Relaxed structures: W2Mo2S7Se

A uniaxial stress strained W2Mo2S7Se along [010]. Positive strain is tensile. Indices refer to the conventional cell of the ordered crystal (Pm). The atoms and the rest of the lattice relaxed, so that the only stress is the imposed one.

W2Mo2S7Se (Pm), -1% uniaxial strain along [010], relaxed in PBE+D3(BJ) (VASP):
{"group": "Pm", "cell": {"a": 5.495, "b": 3.136, "c": 12.22, "beta": 90.04}, "sites": [["Mo", "1b", 0.1699, 0.5, 0.7539], ["Mo", "1b", 0.8324, 0.5, 0.2485], ["S", "1a", 0.3337, 0, 0.8831], ["S", "1a", 0.3339, 0, 0.6256], ["S", "1a", 0.6654, 0, 0.3766], ["S", "1a", 0.6659, 0, 0.12], ["S", "1b", 0.1654, 0.5, 0.1199], ["S", "1b", 0.1669, 0.5, 0.3768], ["S", "1b", 0.8347, 0.5, 0.881], ["Se", "1b", 0.8346, 0.5, 0.6122], ["W", "1a", 0.3341, 0, 0.2482], ["W", "1a", 0.6631, 0, 0.7543]]}

W2Mo2S7Se (Pm), -2% uniaxial strain along [010], relaxed in PBE+D3(BJ) (VASP):
{"group": "Pm", "cell": {"a": 5.506, "b": 3.105, "c": 12.236, "beta": 90.04}, "sites": [["Mo", "1b", 0.1701, 0.5, 0.7539], ["Mo", "1b", 0.8322, 0.5, 0.2485], ["S", "1a", 0.3346, 0, 0.8832], ["S", "1a", 0.3347, 0, 0.6254], ["S", "1a", 0.6645, 0, 0.3768], ["S", "1a", 0.6651, 0, 0.1198], ["S", "1b", 0.1645, 0.5, 0.1197], ["S", "1b", 0.1659, 0.5, 0.377], ["S", "1b", 0.8356, 0.5, 0.8812], ["Se", "1b", 0.8355, 0.5, 0.612], ["W", "1a", 0.334, 0, 0.2482], ["W", "1a", 0.6632, 0, 0.7544]]}

W2Mo2S7Se (Pm), -3% uniaxial strain along [010], relaxed in PBE+D3(BJ) (VASP):
{"group": "Pm", "cell": {"a": 5.516, "b": 3.073, "c": 12.251, "beta": 90.02}, "sites": [["Mo", "1b", 0.1705, 0.5, 0.7539], ["Mo", "1b", 0.8318, 0.5, 0.2485], ["S", "1a", 0.3356, 0, 0.8835], ["S", "1a", 0.3359, 0, 0.6252], ["S", "1a", 0.6634, 0, 0.377], ["S", "1a", 0.6641, 0, 0.1196], ["S", "1b", 0.1634, 0.5, 0.1195], ["S", "1b", 0.1648, 0.5, 0.3771], ["S", "1b", 0.8367, 0.5, 0.8814], ["Se", "1b", 0.8367, 0.5, 0.6118], ["W", "1a", 0.3336, 0, 0.2482], ["W", "1a", 0.6636, 0, 0.7544]]}

W2Mo2S7Se (Pm), -3% uniaxial strain along [010], other dimensions held, relaxed in PBE+D3(BJ) (VASP):
{"group": "Pm", "cell": {"a": 5.483, "b": 3.073, "c": 12.206, "beta": 90.04}, "sites": [["Mo", "1b", 0.1702, 0.5, 0.754], ["Mo", "1b", 0.832, 0.5, 0.2485], ["S", "1a", 0.3351, 0, 0.8841], ["S", "1a", 0.3352, 0, 0.6245], ["S", "1a", 0.6639, 0, 0.3776], ["S", "1a", 0.6646, 0, 0.1189], ["S", "1b", 0.1637, 0.5, 0.1188], ["S", "1b", 0.1653, 0.5, 0.3778], ["S", "1b", 0.8364, 0.5, 0.8822], ["Se", "1b", 0.8361, 0.5, 0.6111], ["W", "1a", 0.3337, 0, 0.2481], ["W", "1a", 0.6636, 0, 0.7544]]}
